Relaxed structures: CuAlO2

In CuAlO2, one Cu atom in 16 was replaced by W or Ir. All runs used one cell of 64 atoms, in which the atoms and the lattice relaxed.

W substituting for Cu in CuAlO2 (R-3m), 1 in 16, spin-polarized, relaxed in r2SCAN:
{"group": "R-3m", "cell": {"a": 11.386, "c": 17.091}, "sites": [["Al", "3b", 0, 0, 0.5], ["Al", "9d", 0, 0.5, 0.5], ["Al", "18g", 0, 0.2504, 0.5], ["Al", "18h", 0.0839, 0.1677, 0.1709], ["Cu", "9e", 0, 0.5, 0], ["Cu", "18f", 0, 0.2443, 0], ["Cu", "18h", 0.0851, 0.1701, 0.6649], ["O", "6c", 0, 0, 0.1201], ["O", "18h", 0.0012, 0.5006, 0.1088], ["O", "18h", 0.0836, 0.1671, 0.5561], ["O", "18h", 0.085, 0.1699, 0.7734], ["O", "36i", 0.0007, 0.2493, 0.1112], ["W", "3a", 0, 0, 0]]}

Ir substituting for Cu in CuAlO2 (R-3m), 1 in 16, spin-polarized, relaxed in r2SCAN:
{"group": "R-3m", "cell": {"a": 11.377, "c": 17.044}, "sites": [["Al", "3b", 0, 0, 0.5], ["Al", "9d", 0, 0.5, 0.5], ["Al", "18g", 0, 0.2502, 0.5], ["Al", "18h", 0.0842, 0.1684, 0.1699], ["Cu", "9e", 0, 0.5, 0], ["Cu", "18f", 0, 0.2407, 0], ["Cu", "18h", 0.0845, 0.1689, 0.6656], ["Ir", "3a", 0, 0, 0], ["O", "6c", 0, 0, 0.1158], ["O", "18h", 0.0012, 0.5006, 0.109], ["O", "18h", 0.0835, 0.167, 0.5564], ["O", "18h", 0.084, 0.1679, 0.7746], ["O", "36i", 0.0004, 0.2493, 0.1109]]}

Ir substituting for Cu in CuAlO2 (R-3m), 1 in 16, spin-polarized, relaxed in PBEsol (doubtful):
{"group": "R-3m", "cell": {"a": 11.39, "c": 16.996}, "sites": [["Al", "3b", 0, 0, 0.5], ["Al", "9d", 0, 0.5, 0.5], ["Al", "18g", 0, 0.2503, 0.5], ["Al", "18h", 0.084, 0.1681, 0.1698], ["Cu", "9e", 0, 0.5, 0], ["Cu", "18f", 0, 0.2375, 0], ["Cu", "18h", 0.0847, 0.1693, 0.6655], ["Ir", "3a", 0, 0, 0], ["O", "6c", 0, 0, 0.1162], ["O", "18h", 0.0013, 0.5006, 0.1087], ["O", "18h", 0.0835, 0.1671, 0.5567], ["O", "18h", 0.0841, 0.1682, 0.774], ["O", "36i", 0.0004, 0.2492, 0.1106]]}

Ir substituting for Cu in CuAlO2 (R-3m), 1 in 16, spin-polarized, relaxed in r2SCAN+rVV10:
{"group": "R-3m", "cell": {"a": 11.341, "c": 17.021}, "sites": [["Al", "3b", 0, 0, 0.5], ["Al", "9d", 0, 0.5, 0.5], ["Al", "18g", 0, 0.2502, 0.5], ["Al", "18h", 0.0841, 0.1683, 0.1699], ["Cu", "9e", 0, 0.5, 0], ["Cu", "18f", 0, 0.2407, 0], ["Cu", "18h", 0.0845, 0.169, 0.6655], ["Ir", "3a", 0, 0, 0], ["O", "6c", 0, 0, 0.116], ["O", "18h", 0.0012, 0.5006, 0.1089], ["O", "18h", 0.0835, 0.167, 0.5565], ["O", "18h", 0.084, 0.168, 0.7744], ["O", "36i", 0.0005, 0.2493, 0.1108]]}
